Relaxed structures: Ga3AlNP3

In Ga3AlNP3, one Ga atom in 12 (site 3 of 3) was replaced by Si or In. All runs used one cell of 32 atoms, in which the atoms and the lattice relaxed.

Ga3AlNP3 (Pmm2), relaxed in r2SCAN+SOC:
{"group": "Pmm2", "cell": {"a": 3.703, "b": 3.708, "c": 10.366}, "sites": [["Al", "1a", 0, 0, 0.989], ["Ga", "1a", 0, 0, 0.5316], ["Ga", "1d", 0.5, 0.5, 0.2623], ["Ga", "1d", 0.5, 0.5, 0.7174], ["N", "1b", 0, 0.5, 0.6243], ["P", "1b", 0, 0.5, 0.126], ["P", "1c", 0.5, 0, 0.3967], ["P", "1c", 0.5, 0, 0.8527]]}

Si substituting for Ga (site 3 of 3) in Ga3AlNP3 (Pmm2), 1 in 12, relaxed in r2SCAN:
{"group": "Fmm2", "cell": {"a": 7.397, "b": 14.782, "c": 20.793}, "sites": [["Al", "16e", 0.2496, 0.1242, 0.6192], ["Ga", "4a", 0, 0, 0.4841], ["Ga", "4a", 0, 0, 0.7535], ["Ga", "4a", 0, 0, 0.9823], ["Ga", "8c", 0, 0.2496, 0.2577], ["Ga", "8c", 0, 0.2498, 0.4832], ["Ga", "16e", 0.2478, 0.125, 0.3918], ["N", "8c", 0, 0.1237, 0.9361], ["N", "8c", 0, 0.1239, 0.4372], ["P", "8b", 0.25, 0.25, 0.0521], ["P", "8b", 0.25, 0.25, 0.3239], ["P", "8c", 0, 0.1216, 0.1902], ["P", "8c", 0, 0.1272, 0.6876], ["P", "8d", 0.2441, 0, 0.3207], ["P", "8d", 0.2486, 0, 0.0514], ["Si", "4a", 0, 0, 0.2559]]}

Si substituting for Ga (site 3 of 3) in Ga3AlNP3 (Pmm2), 1 in 12, relaxed in PBEsol:
{"group": "Fmm2", "cell": {"a": 7.381, "b": 14.759, "c": 20.759}, "sites": [["Al", "16e", 0.2497, 0.1243, 0.6191], ["Ga", "4a", 0, 0, 0.4837], ["Ga", "4a", 0, 0, 0.7534], ["Ga", "4a", 0, 0, 0.9821], ["Ga", "8c", 0, 0.2494, 0.258], ["Ga", "8c", 0, 0.2498, 0.4827], ["Ga", "16e", 0.2479, 0.1248, 0.392], ["N", "8c", 0, 0.1236, 0.936], ["N", "8c", 0, 0.1239, 0.4372], ["P", "8b", 0.25, 0.25, 0.0517], ["P", "8b", 0.25, 0.25, 0.3243], ["P", "8c", 0, 0.1217, 0.1904], ["P", "8c", 0, 0.1275, 0.6878], ["P", "8d", 0.2448, 0, 0.3209], ["P", "8d", 0.2486, 0, 0.0512], ["Si", "4a", 0, 0, 0.256]]}

In substituting for Ga (site 3 of 3) in Ga3AlNP3 (Pmm2), 1 in 12, relaxed in r2SCAN:
{"group": "Fmm2", "cell": {"a": 7.455, "b": 14.896, "c": 20.843}, "sites": [["Al", "16e", 0.2472, 0.1258, 0.8817], ["Ga", "4a", 0, 0, 0.0165], ["Ga", "4a", 0, 0, 0.5161], ["Ga", "4a", 0, 0, 0.7427], ["Ga", "8c", 0, 0.2477, 0.744], ["Ga", "8c", 0, 0.2494, 0.5161], ["Ga", "16e", 0.249, 0.1264, 0.608], ["In", "4a", 0, 0, 0.2452], ["N", "8c", 0, 0.1255, 0.0625], ["N", "8c", 0, 0.1264, 0.5619], ["P", "8b", 0.25, 0.25, 0.1769], ["P", "8b", 0.25, 0.25, 0.4496], ["P", "8c", 0, 0.1231, 0.8117], ["P", "8c", 0, 0.1332, 0.3165], ["P", "8d", 0.2399, 0, 0.6722], ["P", "8d", 0.2497, 0, 0.9488]]}

In substituting for Ga (site 3 of 3) in Ga3AlNP3 (Pmm2), 1 in 12, relaxed in PBEsol:
{"group": "Fmm2", "cell": {"a": 7.44, "b": 14.864, "c": 20.805}, "sites": [["Al", "16e", 0.2468, 0.1258, 0.8817], ["Ga", "4a", 0, 0, 0.0168], ["Ga", "4a", 0, 0, 0.5166], ["Ga", "4a", 0, 0, 0.7424], ["Ga", "8c", 0, 0.2477, 0.7437], ["Ga", "8c", 0, 0.2494, 0.5163], ["Ga", "16e", 0.2492, 0.1264, 0.6078], ["In", "4a", 0, 0, 0.2454], ["N", "8c", 0, 0.1256, 0.0625], ["N", "8c", 0, 0.1263, 0.562], ["P", "8b", 0.25, 0.25, 0.1767], ["P", "8b", 0.25, 0.25, 0.4498], ["P", "8c", 0, 0.1231, 0.8115], ["P", "8c", 0, 0.1334, 0.3164], ["P", "8d", 0.2405, 0, 0.6722], ["P", "8d", 0.2498, 0, 0.9491]]}

In substituting for Ga (site 3 of 3) in Ga3AlNP3 (Pmm2), 1 in 12, relaxed in r2SCAN+SOC:
{"group": "Fmm2", "cell": {"a": 7.454, "b": 14.895, "c": 20.842}, "sites": [["Al", "16e", 0.2472, 0.1258, 0.8817], ["Ga", "4a", 0, 0, 0.0165], ["Ga", "4a", 0, 0, 0.5161], ["Ga", "4a", 0, 0, 0.7427], ["Ga", "8c", 0, 0.2477, 0.744], ["Ga", "8c", 0, 0.2494, 0.5161], ["Ga", "16e", 0.249, 0.1263, 0.608], ["In", "4a", 0, 0, 0.2452], ["N", "8c", 0, 0.1255, 0.0625], ["N", "8c", 0, 0.1264, 0.5619], ["P", "8b", 0.25, 0.25, 0.1769], ["P", "8b", 0.25, 0.25, 0.4496], ["P", "8c", 0, 0.1231, 0.8117], ["P", "8c", 0, 0.1331, 0.3165], ["P", "8d", 0.2399, 0, 0.6722], ["P", "8d", 0.2497, 0, 0.9488]]}
